Relaxed structures: Hf4Zr3C2N5

The amount of O in Hf4Zr3C2N5 was varied, by putting it in place of one C atom (next to 6 Hf) in cells of 70 and 28 atoms. In each cell the atoms and the lattice relaxed.

Hf4Zr3C2N5 (I4mm), relaxed in PBEsol:
{"group": "I4mm", "cell": {"a": 3.218, "c": 31.933}, "sites": [["C", "2a", 0, 0, 0.0711], ["C", "2a", 0, 0, 0.2139], ["Hf", "2a", 0, 0, 0.0005], ["Hf", "2a", 0, 0, 0.1426], ["Hf", "2a", 0, 0, 0.5715], ["Hf", "2a", 0, 0, 0.714], ["N", "2a", 0, 0, 0.3573], ["N", "2a", 0, 0, 0.5002], ["N", "2a", 0, 0, 0.6427], ["N", "2a", 0, 0, 0.7854], ["N", "2a", 0, 0, 0.9294], ["Zr", "2a", 0, 0, 0.2855], ["Zr", "2a", 0, 0, 0.4285], ["Zr", "2a", 0, 0, 0.8574]]}

O substituting for C (next to 6 Hf) in Hf4Zr3C2N5 (I4mm), 10% O, relaxed in r2SCAN:
{"group": "I4", "cell": {"a": 7.244, "c": 32.106}, "sites": [["C", "2a", 0, 0, 0.1869], ["C", "8c", 0.0999, 0.2999, 0.6863], ["C", "8c", 0.1015, 0.3018, 0.8288], ["Hf", "2a", 0, 0, 0.2544], ["Hf", "2a", 0, 0, 0.4027], ["Hf", "2a", 0, 0, 0.6862], ["Hf", "2a", 0, 0, 0.8284], ["Hf", "8c", 0.0995, 0.2993, 0.8994], ["Hf", "8c", 0.1003, 0.2995, 0.7574], ["Hf", "8c", 0.101, 0.301, 0.1859], ["Hf", "8c", 0.1057, 0.3086, 0.3286], ["N", "2a", 0, 0, 0.0428], ["N", "2a", 0, 0, 0.4699], ["N", "2a", 0, 0, 0.6143], ["N", "2a", 0, 0, 0.7573], ["N", "2a", 0, 0, 0.9], ["N", "8c", 0.0982, 0.2966, 0.2578], ["N", "8c", 0.0984, 0.2969, 0.3994], ["N", "8c", 0.1, 0.3003, 0.1144], ["N", "8c", 0.1001, 0.3002, 0.5428], ["N", "8c", 0.1004, 0.2999, 0.9705], ["O", "2a", 0, 0, 0.3298], ["Zr", "2a", 0, 0, 0.1148], ["Zr", "2a", 0, 0, 0.5415], ["Zr", "2a", 0, 0, 0.9719], ["Zr", "8c", 0.0992, 0.2996, 0.0424], ["Zr", "8c", 0.0994, 0.2997, 0.6147], ["Zr", "8c", 0.101, 0.3011, 0.4715]]}

O substituting for C (next to 6 Hf) in Hf4Zr3C2N5 (I4mm), 10% O, relaxed in PBEsol:
{"group": "I4", "cell": {"a": 7.196, "c": 31.897}, "sites": [["C", "2a", 0, 0, 0.1867], ["C", "8c", 0.0999, 0.2999, 0.6861], ["C", "8c", 0.1011, 0.3016, 0.8288], ["Hf", "2a", 0, 0, 0.2547], ["Hf", "2a", 0, 0, 0.4026], ["Hf", "2a", 0, 0, 0.686], ["Hf", "2a", 0, 0, 0.8285], ["Hf", "8c", 0.0997, 0.2996, 0.8997], ["Hf", "8c", 0.1004, 0.2996, 0.7574], ["Hf", "8c", 0.1008, 0.3008, 0.1858], ["Hf", "8c", 0.1048, 0.3074, 0.3287], ["N", "2a", 0, 0, 0.0426], ["N", "2a", 0, 0, 0.4703], ["N", "2a", 0, 0, 0.6143], ["N", "2a", 0, 0, 0.7572], ["N", "2a", 0, 0, 0.9], ["N", "8c", 0.0986, 0.2972, 0.2576], ["N", "8c", 0.0988, 0.2976, 0.3995], ["N", "8c", 0.1, 0.3002, 0.1144], ["N", "8c", 0.1002, 0.3002, 0.5427], ["N", "8c", 0.1003, 0.2998, 0.9708], ["O", "2a", 0, 0, 0.3298], ["Zr", "2a", 0, 0, 0.1146], ["Zr", "2a", 0, 0, 0.5417], ["Zr", "2a", 0, 0, 0.9717], ["Zr", "8c", 0.0995, 0.2998, 0.0425], ["Zr", "8c", 0.0995, 0.2997, 0.6145], ["Zr", "8c", 0.1008, 0.3009, 0.4715]]}

O substituting for C (next to 6 Hf) in Hf4Zr3C2N5 (I4mm), 25% O, relaxed in r2SCAN:
28
Lattice="-3.2359 3.2359 0 -3.232 -3.232 0 1.616 1.616 16.0554" pbc="T T T"
Hf -3.234 0.002 0.099
Zr -1.616 -1.616 2.299
N -3.234 0.002 2.274
N 0 0 2.265
Zr -1.618 1.618 2.278
Zr -3.234 0.002 4.546
N -1.616 -1.616 4.584
Zr 0 0 4.586
N -1.618 1.618 4.58
Zr -1.616 -1.616 6.885
N -3.234 0.002 6.869
N 0 0 6.891
Zr -1.618 1.618 6.913
C -1.616 -1.616 9.187
Hf -3.234 0.002 9.187
Hf 0 0 9.171
C -1.618 1.618 9.202
Hf -1.618 1.618 11.382
Hf -1.616 -1.616 11.493
N -3.234 0.002 11.49
N 0 0 11.488
C -1.616 -1.616 13.768
Hf -3.234 0.002 13.767
Hf 0 0 13.767
O -1.618 1.618 13.786
Hf -1.616 -1.616 16.021
N -3.234 0.002 16.027
N 0 0 16.029

O substituting for C (next to 6 Hf) in Hf4Zr3C2N5 (I4mm), 25% O, relaxed in PBEsol:
28
Lattice="-3.2139 3.2139 0 -3.212 -3.212 0 1.606 1.606 15.9477" pbc="T T T"
Hf -3.213 0.001 0.086
Zr -1.606 -1.606 2.283
N -3.213 0.001 2.263
N 0 0 2.256
Zr -1.607 1.607 2.268
N -1.606 -1.606 4.549
Zr -3.213 0.001 4.525
N -1.607 1.607 4.547
Zr 0 0 4.555
Zr -1.606 -1.606 6.832
N -3.213 0.001 6.826
N 0 0 6.844
Zr -1.607 1.607 6.855
C -1.606 -1.606 9.121
Hf -3.213 0.001 9.121
Hf 0 0 9.109
C -1.607 1.607 9.135
Hf -1.607 1.607 11.319
Hf -1.606 -1.606 11.411
N -3.213 0.001 11.407
N 0 0 11.404
C -1.606 -1.606 13.677
Hf -3.213 0.001 13.675
Hf 0 0 13.674
O -1.607 1.607 13.694
Hf -1.606 -1.606 15.924
N -3.213 0.001 15.927
N 0 0 15.929
